Relaxed structures: Sn2S3Se

In a sheet of Sn2S3Se, every Sn atom was replaced by Ti, V, Zr or Hf. Each began in the structure of Sn2S3Se, and the atoms and the in-plane lattice relaxed within its symmetry.

A sheet of V2S3Se, spin-polarized, relaxed in PBEsol (VASP):
6
Lattice="5.4687 0 0 0 3.1563 0 0 0 15.9639" pbc="T T F"
S 4.565 1.578 6.44
S 1.815 0 6.466
V 5.436 0 7.896
V 2.766 1.578 7.891
S 3.639 0 9.361
Se 0.919 1.578 9.534

A sheet of V2S3Se, held on the lattice of Sn2S3Se, spin-polarized, relaxed in PBEsol (VASP):
6
Lattice="6.3759 0 0 0 3.6861 0 0 0 16.1012" pbc="T T F"
S 2.49 0 6.7
S 5.416 1.843 6.812
V 3.264 1.843 7.744
V 5.965 0 8.202
Se 1.06 1.843 9.179
S 4.12 0 9.337
